Hexagonal Nb4AlGeC2 from first principles

The starting structure is a calculated one from the Open Quantum Materials Database.

How was it computed?
Our DFT code relaxed the cell in r2SCAN, with our DFT code's soft PAW datasets, plane waves to 500 eV, Gaussian smearing of 0.1 eV. A copy was also relaxed with PBEsol (our DFT code), the machine-learned potential PET-MAD-S 1.6 and the hybrid HISS (our DFT code).

Computing times, on virtual CPUs of a shared AMD EPYC server
Method | k-points | One run
r2SCAN (our DFT code) | 13×13×3 | 44 s on 1 CPU
r2SCAN (VASP) | 13×13×3 | not given
PBEsol (our DFT code) | 13×13×3 | 24 s on 1 CPU
OFR2 (VASP) | 13×13×3 | not given
r2SCAN+D3(BJ)-ATM (our DFT code) | 13×13×3 | 32 s on 1 CPU
HISS (our DFT code) | 12×12×3 | 44 s on 6 CPUs
HSE06 (our DFT code) | 12×12×3 | 37 s on 6 CPUs
PET-MAD-S 1.6 | n/a | under 1 s on 1 CPU
One run is the wall time to compute the 8-atom cell from scratch, at fixed geometry with those k-points, plus any analysis of its bands, orbitals and charges, which differs between methods.

The formation energy's elemental references include diamond-cubic C. HISS tends to make a metal's bands too wide and its moments too large, so a GGA is often nearer to measurement. HISS is a doubly range-separated hybrid on PBE, with exact exchange only at middle range. The density of states is a broadened average over interpolated bands, and can be 20% or more from the value at the Fermi level itself. The k-mesh alone can make changes of about 3% in the density of states, so its trend here is hardly resolved.

Where are the atoms?
The crystal is hexagonal (P-6m2). Its primitive cell in fractional coordinates:
a, b, c = 3.174, 3.174, 13.255 Å; α, β, γ = 90°, 90°, 120°
C 0.6667 0.3333 0.2566
C 0.6667 0.3333 0.7434
Al 0 0 0
Ge 0.3333 0.6667 0.5
Nb 0 0 0.3486
Nb 0 0 0.6514
Nb 0.3333 0.6667 0.1661
Nb 0.3333 0.6667 0.8339

What does the calculation predict?
Property | Method and value
Formation energy (eV/atom) | r2SCAN gives −0.614, PBEsol gives −0.604, PET-MAD-S 1.6 gives −0.617
Bulk modulus (GPa) | PBEsol gives 193, PET-MAD-S 1.6 gives 182, HISS gives 212
Density of states within 0.4 eV of E_F (states/eV per atom) | r2SCAN gives 0.40, PBEsol gives 0.42, HISS gives 0.29
Shear modulus (GPa) | PBEsol gives 107, PET-MAD-S 1.6 gives 106, HISS gives 123

What is known of its stability?
At 0 K, PBEsol finds no imaginary vibration at the zone centre.